Relaxed structures: CuGaBr4

In CuGaBr4, one Br atom in 20 was replaced by Cl or Te. All runs used one cell of 30 atoms, in which the atoms and the lattice relaxed.

CuGaBr4 (I-4), relaxed in HSE06:
{"group": "I-4", "cell": {"a": 6.084, "c": 10.557}, "sites": [["Br", "8g", 0.2197, 0.7326, 0.8752], ["Cu", "2a", 0, 0, 0], ["Ga", "2d", 0, 0.5, 0.75]]}

CuGaBr4 (I-4), relaxed in PBEsol:
{"group": "I-4", "cell": {"a": 5.752, "c": 10.504}, "sites": [["Br", "8g", 0.239, 0.7392, 0.8768], ["Cu", "2a", 0, 0, 0], ["Ga", "2d", 0, 0.5, 0.75]]}

Cl substituting for Br in CuGaBr4 (I-4), 1 in 20, relaxed in HSE06:
30
Lattice="-9.1222 3.044 5.2738 -3.0497 -9.1445 5.2658 9.1011 -3.0474 5.2409" pbc="T T T"
Ga -3.023 -0.003 2.659
Br 1.699 -4.686 3.946
Br -1.687 -1.43 3.965
Br -4.339 1.41 4.002
Cu -3.045 -3.055 5.257
Cu 3.03 -3.049 5.255
Br -4.671 -7.808 6.591
Br 1.403 -7.808 6.576
Br -1.424 -4.408 6.562
Br 4.65 -4.38 6.586
Br -4.677 -1.726 6.573
Br 1.4 -1.72 6.572
Br -7.503 1.709 6.561
Ga -0.018 -9.15 7.885
Ga -6.086 -3.06 7.902
Ga -0.022 -3.058 7.883
Br 1.317 -10.575 9.197
Br -1.359 -7.741 9.208
Br 4.705 -7.725 9.185
Br -10.882 -4.503 9.162
Br -4.742 -4.469 9.22
Br 1.31 -4.466 9.216
Br -1.377 -1.639 9.182
Cu -0.024 -6.106 10.513
Cu -0.05 -0.012 10.503
Cu -6.06 -6.09 10.564
Br 1.593 -7.448 11.834
Cl -4.461 -7.276 11.849
Br -1.665 -4.763 11.812
Ga -3.097 -6.088 13.12

Cl substituting for Br in CuGaBr4 (I-4), 1 in 20, relaxed in PBEsol:
30
Lattice="-8.6147 2.8752 5.2532 -2.8785 -8.6322 5.245 8.596 -2.8775 5.2222" pbc="T T T"
Ga -2.855 -0.003 2.646
Br 1.49 -4.385 3.945
Br -1.48 -1.39 3.964
Br -4.203 1.372 4.005
Cu -2.876 -2.886 5.236
Cu 2.862 -2.877 5.233
Br -4.374 -7.256 6.544
Br 1.359 -7.257 6.528
Br -1.383 -4.275 6.521
Br 4.354 -4.248 6.54
Br -4.382 -1.516 6.528
Br 1.361 -1.507 6.529
Br -7.125 1.497 6.523
Ga -0.018 -8.637 7.854
Ga -5.748 -2.889 7.871
Ga -0.021 -2.885 7.852
Br 1.36 -10.019 9.177
Br -1.396 -7.267 9.189
Br 4.329 -7.257 9.167
Br -10.159 -4.284 9.151
Br -4.362 -4.253 9.204
Br 1.353 -4.252 9.195
Br -1.413 -1.505 9.162
Cu -5.707 -5.75 10.534
Cu -0.017 -5.765 10.474
Cu -0.045 -0.012 10.465
Br 1.468 -7.148 11.773
Cl -4.25 -6.979 11.794
Br -1.532 -4.384 11.752
Ga -2.922 -5.747 13.074

Cl substituting for Br in CuGaBr4 (I-4), 1 in 20, relaxed in r2SCAN:
30
Lattice="-8.6848 2.8944 5.3169 -2.9045 -8.6995 5.3099 8.6671 -2.8973 5.2877" pbc="T T T"
Ga -2.881 -0.001 2.679
Br 1.513 -4.435 3.98
Br -1.508 -1.378 4.005
Br -4.232 1.37 4.035
Cu -2.903 -2.911 5.298
Cu 2.887 -2.899 5.296
Br -4.427 -7.324 6.642
Br 1.355 -7.329 6.625
Br -1.382 -4.295 6.617
Br 4.405 -4.268 6.638
Br -4.434 -1.544 6.626
Br 1.361 -1.529 6.623
Br -7.175 1.518 6.623
Ga -0.022 -2.903 7.945
Ga -0.021 -8.706 7.952
Ga -5.797 -2.917 7.969
Br 1.361 -10.088 9.268
Br -1.396 -7.339 9.291
Br 4.375 -7.327 9.261
Br -10.252 -4.303 9.252
Br -4.413 -4.28 9.302
Br 1.349 -4.268 9.291
Br -1.411 -1.519 9.25
Cu -0.016 -5.808 10.603
Cu -0.043 -0.009 10.596
Cu -5.754 -5.806 10.667
Br 1.493 -7.193 11.933
Br -1.555 -4.428 11.915
Cl -4.261 -7.03 11.952
Ga -2.943 -5.794 13.234

Te substituting for Br in CuGaBr4 (I-4), 1 in 20, spin-polarized, relaxed in HSE06:
30
Lattice="-9.1193 3.0539 5.2181 -2.9951 -9.1153 5.2666 9.2247 -3.045 5.3881" pbc="T T T"
Ga -3.087 0.041 2.565
Br -1.742 -1.376 3.892
Br 1.75 -4.643 4.007
Cu -2.999 -3.025 5.265
Cu 3.117 -3.04 5.323
Br -4.626 -7.769 6.523
Br 1.446 -7.796 6.547
Br 4.755 -4.364 6.616
Br -1.353 -4.309 6.626
Br -4.609 -1.68 6.607
Br 1.502 -1.677 6.627
Br -7.505 1.714 6.62
Ga 0.073 -9.12 7.936
Ga -6.054 -3.017 7.897
Ga 0.107 -3.032 7.956
Br -7.411 -7.627 9.101
Br 1.447 -10.513 9.246
Br -4.733 -4.458 9.216
Br 1.468 -4.489 9.206
Br -1.204 -7.669 9.281
Br -10.711 -4.36 9.261
Br 4.907 -7.705 9.37
Br -1.167 -1.655 9.375
Cu -12.032 -6.026 10.477
Cu 0.138 -6.026 10.625
Cu -5.904 -6.113 10.688
Te -4.489 -7.7 11.917
Br 1.762 -7.372 11.935
Br -1.514 -4.754 11.92
Ga -2.93 -6.135 13.24

Te substituting for Br in CuGaBr4 (I-4), 1 in 20, spin-polarized, relaxed in PBEsol:
30
Lattice="-8.5838 2.8621 5.1777 -2.8332 -8.6222 5.2474 8.6906 -2.8688 5.3676" pbc="T T T"
Ga -2.902 0.052 2.559
Br -1.519 -1.331 3.894
Br 1.527 -4.332 4.009
Cu -2.822 -2.861 5.229
Cu 2.945 -2.853 5.29
Br -4.32 -7.225 6.493
Br 1.399 -7.247 6.524
Br -7.092 1.493 6.541
Br -1.308 -4.194 6.565
Br 4.453 -4.221 6.578
Br -4.306 -1.486 6.554
Br 1.451 -1.469 6.579
Ga 0.066 -8.625 7.902
Ga -5.706 -2.871 7.853
Ga 0.107 -2.881 7.918
Br -7.127 -7.171 9.074
Br 1.488 -9.992 9.213
Br -4.355 -4.26 9.204
Br 1.506 -4.302 9.176
Br -9.973 -4.182 9.21
Br -1.256 -7.239 9.283
Br 4.508 -7.238 9.336
Br -1.209 -1.566 9.363
Cu -11.344 -5.72 10.403
Cu -5.582 -5.845 10.59
Cu 0.12 -5.702 10.565
Te -4.292 -7.463 11.856
Br 1.62 -7.088 11.858
Br -1.392 -4.392 11.861
Ga -2.786 -5.858 13.139

Te substituting for Br in CuGaBr4 (I-4), 1 in 20, spin-polarized, relaxed in r2SCAN:
30
Lattice="-8.7058 2.9101 5.247 -2.8676 -8.733 5.3086 8.8015 -2.9151 5.4174" pbc="T T T"
Ga -2.941 0.037 2.59
Br -1.563 -1.365 3.906
Br -4.316 1.44 3.868
Br 1.563 -4.405 4.027
Cu -2.866 -2.901 5.296
Cu 2.973 -2.905 5.351
Br -4.39 -7.35 6.588
Br 1.412 -7.361 6.613
Br -4.392 -1.527 6.638
Br -7.166 1.542 6.626
Br 4.514 -4.268 6.657
Br -1.322 -4.228 6.665
Br 1.453 -1.523 6.676
Ga -5.8 -2.898 7.94
Ga 0.066 -8.732 7.989
Ga 0.1 -2.921 8.014
Br 1.463 -10.087 9.328
Br -1.263 -7.328 9.338
Br -4.441 -4.287 9.283
Br 1.496 -4.338 9.277
Br -10.136 -4.213 9.315
Br 4.58 -7.352 9.42
Br -1.217 -1.602 9.453
Cu -11.5 -5.786 10.531
Cu -5.631 -5.886 10.744
Cu 0.109 -5.78 10.682
Te -4.322 -7.504 11.992
Br 1.637 -7.167 12.002
Br -1.423 -4.466 12.009
Ga -2.818 -5.908 13.303
